Hexagonal CoTiSn from first principles

CoTiSn was built from CuTiSn (P63mc) by replacing Cu by Co.

Method
The geometry is from PBE (GPAW, 650 eV cutoff) under symmetry constraints. Values from the machine-learned potential PET-OMat-S follow a separate relaxation.

Computing times, on virtual CPUs of a shared server
Method | k-points | One run
PBE (GPAW) | 11×11×7 | 5.1 min on 2 CPUs
PET-OMat-S | n/a | under 1 s on 1 CPU
One run is the wall time to compute the 6-atom cell from scratch, at fixed geometry with those k-points, plus any analysis of its bands, orbitals and charges, which differs between methods.

The density of states is a broadened average over interpolated bands, and can be 20% or more from the value at the Fermi level itself. The properties listed below are for a state with no moment on Co.

Structure
The crystal is hexagonal (P63/mmc). Its primitive cell in extended XYZ format, in Å:
6
Lattice="4.4315 0 0 -2.2157 3.8378 0 0 0 5.5317" pbc="T T T"
Ti 0 0 2.806
Ti 0 0 0.041
Co 2.216 1.279 1.423
Co 0 2.559 4.189
Sn 2.216 1.279 4.189
Sn 0 2.559 1.424

Properties
Method | Formation energy (eV/atom) | Volume per atom (Å³) | Bulk modulus (GPa) | Density of states at E_F (states/eV per atom)
PBE | −0.307 | 15.68 | n/a | 0.88
PET-OMat-S | −0.316 | 15.70 | 130 | n/a

It has no band gap in PBE, and the states at the Fermi level are mainly Co d and Ti d.

Stability
At 0 K, PET-OMat-S finds no imaginary vibration in a supercell of 48 atoms.